Relaxed structures: Na4GaI5

In Na4GaI5, every I atom was replaced by Cl or Br. Each began in the structure of Na4GaI5, and the atoms and the lattice relaxed within its symmetry.

Na4GaI5 (C2/m), relaxed in PBEsol (GPAW):
{"group": "C2/m", "cell": {"a": 15.061, "b": 4.538, "c": 11.124, "beta": 119.5}, "sites": [["Ga", "2a", 0, 0, 0], ["I", "2c", 0, 0, 0.5], ["I", "4i", 0.1017, 0.5, 0.8989], ["I", "4i", 0.2009, 0, 0.3024], ["Na", "4i", 0.0987, 0.5, 0.3987], ["Na", "4i", 0.201, 0, 0.7988]]}

Na4GaI5 (C2/m), relaxed in LDA (SIESTA):
{"group": "C2/m", "cell": {"a": 14.785, "b": 4.451, "c": 10.921, "beta": 119.52}, "sites": [["Ga", "2a", 0, 0, 0], ["I", "2c", 0, 0, 0.5], ["I", "4i", 0.1035, 0.5, 0.8976], ["I", "4i", 0.2018, 0, 0.3051], ["Na", "4i", 0.0975, 0.5, 0.3979], ["Na", "4i", 0.2021, 0, 0.7978]]}

Na4GaCl5 (C2/m), relaxed in PBEsol (GPAW):
{"group": "C2/m", "cell": {"a": 13.316, "b": 3.985, "c": 9.847, "beta": 119.68}, "sites": [["Cl", "2c", 0, 0, 0.5], ["Cl", "4i", 0.107, 0.5, 0.8934], ["Cl", "4i", 0.2033, 0, 0.3095], ["Ga", "2a", 0, 0, 0], ["Na", "4i", 0.0963, 0.5, 0.3981], ["Na", "4i", 0.2033, 0, 0.7959]]}

Na4GaCl5 (C2/m), relaxed in r2SCAN (VASP):
{"group": "C2/m", "cell": {"a": 13.393, "b": 3.988, "c": 9.92, "beta": 119.8}, "sites": [["Cl", "2c", 0, 0, 0.5], ["Cl", "4i", 0.1088, 0.5, 0.8906], ["Cl", "4i", 0.2042, 0, 0.312], ["Ga", "2a", 0, 0, 0], ["Na", "4i", 0.0965, 0.5, 0.3989], ["Na", "4i", 0.2026, 0, 0.7936]]}

Na4GaCl5 (C2/m), relaxed in LDA (SIESTA):
{"group": "C2/m", "cell": {"a": 13.107, "b": 3.915, "c": 9.698, "beta": 119.76}, "sites": [["Cl", "2c", 0, 0, 0.5], ["Cl", "4i", 0.1091, 0.5, 0.8923], ["Cl", "4i", 0.204, 0, 0.3124], ["Ga", "2a", 0, 0, 0], ["Na", "4i", 0.0951, 0.5, 0.3973], ["Na", "4i", 0.2043, 0, 0.7948]]}

Na4GaBr5 (C2/m), relaxed in PBEsol (GPAW):
{"group": "C2/m", "cell": {"a": 14.046, "b": 4.217, "c": 10.38, "beta": 119.58}, "sites": [["Br", "2c", 0, 0, 0.5], ["Br", "4i", 0.1049, 0.5, 0.8958], ["Br", "4i", 0.2024, 0, 0.3068], ["Ga", "2a", 0, 0, 0], ["Na", "4i", 0.0971, 0.5, 0.3981], ["Na", "4i", 0.2025, 0, 0.797]]}

Na4GaBr5 (C2/m), relaxed in r2SCAN (VASP):
{"group": "C2/m", "cell": {"a": 14.128, "b": 4.232, "c": 10.454, "beta": 119.66}, "sites": [["Br", "2c", 0, 0, 0.5], ["Br", "4i", 0.1068, 0.5, 0.8934], ["Br", "4i", 0.2033, 0, 0.3094], ["Ga", "2a", 0, 0, 0], ["Na", "4i", 0.096, 0.5, 0.3987], ["Na", "4i", 0.2022, 0, 0.7951]]}

Na4GaBr5 (C2/m), relaxed in LDA (SIESTA):
{"group": "C2/m", "cell": {"a": 13.792, "b": 4.133, "c": 10.192, "beta": 119.63}, "sites": [["Br", "2c", 0, 0, 0.5], ["Br", "4i", 0.1071, 0.5, 0.8945], ["Br", "4i", 0.2032, 0, 0.3099], ["Ga", "2a", 0, 0, 0], ["Na", "4i", 0.0956, 0.5, 0.3967], ["Na", "4i", 0.2036, 0, 0.7956]]}

Na4GaBr5 (C2/m), held on the lattice of Na4GaI5, relaxed in HSE06 (VASP):
{"group": "C2/m", "cell": {"a": 15.313, "b": 4.607, "c": 11.313, "beta": 119.52}, "sites": [["Br", "2c", 0, 0, 0.5], ["Br", "4i", 0.1025, 0.5, 0.8929], ["Br", "4i", 0.2044, 0, 0.3061], ["Ga", "2a", 0, 0, 0], ["Na", "4i", 0.1016, 0.5, 0.4061], ["Na", "4i", 0.1965, 0, 0.7965]]}

Na4GaBr5 (C2/m), held on the lattice of Na4GaI5, relaxed in PBEsol (GPAW):
{"group": "C2/m", "cell": {"a": 15.061, "b": 4.538, "c": 11.124, "beta": 119.5}, "sites": [["Br", "2c", 0, 0, 0.5], ["Br", "4i", 0.1013, 0.5, 0.8974], ["Br", "4i", 0.2012, 0, 0.302], ["Ga", "2a", 0, 0, 0], ["Na", "4i", 0.0989, 0.5, 0.3993], ["Na", "4i", 0.2002, 0, 0.7987]]}

Na4GaBr5 (C2/m), held on the lattice of Na4GaI5, relaxed in r2SCAN (VASP):
{"group": "C2/m", "cell": {"a": 15.234, "b": 4.579, "c": 11.257, "beta": 119.54}, "sites": [["Br", "2c", 0, 0, 0.5], ["Br", "4i", 0.1039, 0.5, 0.8941], ["Br", "4i", 0.2036, 0, 0.3058], ["Ga", "2a", 0, 0, 0], ["Na", "4i", 0.1011, 0.5, 0.4055], ["Na", "4i", 0.1994, 0, 0.7993]]}

Na4GaBr5 (C2/m), held on the lattice of Na4GaI5, relaxed in LDA (SIESTA):
{"group": "C2/m", "cell": {"a": 14.785, "b": 4.451, "c": 10.922, "beta": 119.53}, "sites": [["Br", "2c", 0, 0, 0.5], ["Br", "4i", 0.1029, 0.5, 0.8957], ["Br", "4i", 0.2025, 0, 0.3045], ["Ga", "2a", 0, 0, 0], ["Na", "4i", 0.0989, 0.5, 0.4007], ["Na", "4i", 0.2004, 0, 0.7981]]}
